AgBiV4O12 (P-1)

The starting structure is that of MgV2O6 (C2/m), with Mg replaced by equal parts of Ag and Bi in one ordered arrangement.

Method
Structure relaxed by PBE in the program VASP. Relaxed separately: the machine-learned potential PET-OMAD-S.

Computing times, on virtual CPUs of a shared server
Method | k-points | One run
PBE (VASP) | 4×3×3 | 4.5 min on 4 CPUs
PET-OMAD-S | n/a | under 1 s on 1 CPU
One run is the wall time to compute the 18-atom cell from scratch, at fixed geometry with those k-points, plus any analysis of its bands, orbitals and charges, which differs between methods.

Spin-orbit coupling is left out of the properties listed below, though the crystal holds Bi.

Structure
data_AgBiV4O12
_symmetry_space_group_name_H-M 'P-1'
_symmetry_Int_Tables_number 2
_cell_length_a 5.67
_cell_length_b 7.287
_cell_length_c 7.311
_cell_angle_alpha 89.86
_cell_angle_beta 81
_cell_angle_gamma 71.15
loop_
_atom_site_label
_atom_site_fract_x
_atom_site_fract_y
_atom_site_fract_z
O1 0.4588 0.885 0.1051
O2 0.4856 0.3787 0.0998
O3 0.7629 0.0517 0.2645
O4 0.2598 0.6717 0.354
O5 0.2253 0.4371 0.7499
O6 0.251 0.2 0.353
V1 0.501 0.6269 0.1717
V2 0.5034 0.1218 0.1761
Ag1 0 0 0.5
Bi1 0 0.5 0.5

V has 5 O at 1.63 to 2.03 Å; Ag has 6 O at 2.30 to 2.51 Å; Bi has 6 O at 2.34 to 2.36 Å.

Stability
At 0 K, PET-OMAD-S finds no imaginary vibration in a supercell of 36 atoms.

Properties
Property | Method and value
Band gap (eV) | PBE gives 1.50
Formation energy (eV/atom) | PBE gives −2.045
Volume per atom (Å³) | PBE gives 15.67, PET-OMAD-S gives 14.87
Bulk modulus (GPa) | PET-OMAD-S gives 42

In PBE the gap is nearly direct; the valence edge is mainly Ag d and O p; the conduction edge is mainly V d.